Relaxed structures: Co2AlInO8

In Co2AlInO8, the spins of the Co atoms were started parallel, alternating in sign from one plane of Co to the next, or absent. Indices refer to the conventional cell of the ordered crystal (P-1). The atoms, the lattice and the sizes of the moments relaxed in each state.

Co2AlInO8 (P-1), spins ferromagnetic, relaxed in r2SCAN (VASP):
{"group": "P-1", "cell": {"a": 4.553, "b": 5.179, "c": 5.286, "alpha": 69.59, "beta": 88.8, "gamma": 89.32}, "sites": [["Al", "1a", 0, 0, 0], ["Co", "1f", 0.5, 0, 0.5], ["Co", "1g", 0, 0.5, 0.5], ["In", "1e", 0.5, 0.5, 0], ["O", "2i", 0.1278, 0.3617, 0.8504], ["O", "2i", 0.1993, 0.8467, 0.3577], ["O", "2i", 0.307, 0.3326, 0.3903], ["O", "2i", 0.317, 0.8974, 0.8293]]}

Co2AlInO8 (P-1), spins ferromagnetic, relaxed in PBEsol (VASP):
{"group": "P-1", "cell": {"a": 4.565, "b": 5.132, "c": 5.245, "alpha": 70.14, "beta": 88.94, "gamma": 89.42}, "sites": [["Al", "1a", 0, 0, 0], ["Co", "1f", 0.5, 0, 0.5], ["Co", "1g", 0, 0.5, 0.5], ["In", "1e", 0.5, 0.5, 0], ["O", "2i", 0.1221, 0.3674, 0.8524], ["O", "2i", 0.1915, 0.8488, 0.3609], ["O", "2i", 0.3145, 0.336, 0.3954], ["O", "2i", 0.3244, 0.9022, 0.8309]]}

Co2AlInO8 (P-1), spins alternating (010) planes, relaxed in r2SCAN (VASP):
{"group": "P-1", "cell": {"a": 4.542, "b": 5.232, "c": 5.322, "alpha": 68.62, "beta": 88.65, "gamma": 89.25}, "sites": [["Al", "1a", 0, 0, 0], ["Co", "1f", 0.5, 0, 0.5], ["Co", "1g", 0, 0.5, 0.5], ["In", "1e", 0.5, 0.5, 0], ["O", "2i", 0.1341, 0.3597, 0.8454], ["O", "2i", 0.2038, 0.8349, 0.3536], ["O", "2i", 0.3009, 0.3213, 0.3855], ["O", "2i", 0.3121, 0.8933, 0.8258]]}

Co2AlInO8 (P-1), spins alternating (010) planes, relaxed in PBEsol (VASP):
{"group": "P-1", "cell": {"a": 4.525, "b": 5.195, "c": 5.3, "alpha": 69.33, "beta": 88.81, "gamma": 89.2}, "sites": [["Al", "1a", 0, 0, 0], ["Co", "1f", 0.5, 0, 0.5], ["Co", "1g", 0, 0.5, 0.5], ["In", "1e", 0.5, 0.5, 0], ["O", "2i", 0.1316, 0.3615, 0.8475], ["O", "2i", 0.2035, 0.837, 0.3539], ["O", "2i", 0.3011, 0.3236, 0.3879], ["O", "2i", 0.314, 0.8953, 0.8248]]}

Co2AlInO8 (P-1), no spin, relaxed in r2SCAN (VASP) (doubtful):
{"group": "P-1", "cell": {"a": 4.612, "b": 5.05, "c": 5.158, "alpha": 71.44, "beta": 89.12, "gamma": 89.07}, "sites": [["Al", "1a", 0, 0, 0], ["Co", "1f", 0.5, 0, 0.5], ["Co", "1g", 0, 0.5, 0.5], ["In", "1e", 0.5, 0.5, 0], ["O", "2i", 0.1131, 0.3713, 0.8605], ["O", "2i", 0.1768, 0.8633, 0.3679], ["O", "2i", 0.328, 0.3479, 0.4032], ["O", "2i", 0.3314, 0.908, 0.8405]]}

Co2AlInO8 (P-1), no spin, relaxed in PBEsol (VASP):
{"group": "P-1", "cell": {"a": 4.591, "b": 5.043, "c": 5.169, "alpha": 71.44, "beta": 89.14, "gamma": 89.19}, "sites": [["Al", "1a", 0, 0, 0], ["Co", "1f", 0.5, 0, 0.5], ["Co", "1g", 0, 0.5, 0.5], ["In", "1e", 0.5, 0.5, 0], ["O", "2i", 0.1124, 0.3728, 0.8583], ["O", "2i", 0.1778, 0.8604, 0.3688], ["O", "2i", 0.3265, 0.3457, 0.4032], ["O", "2i", 0.3328, 0.9084, 0.8386]]}
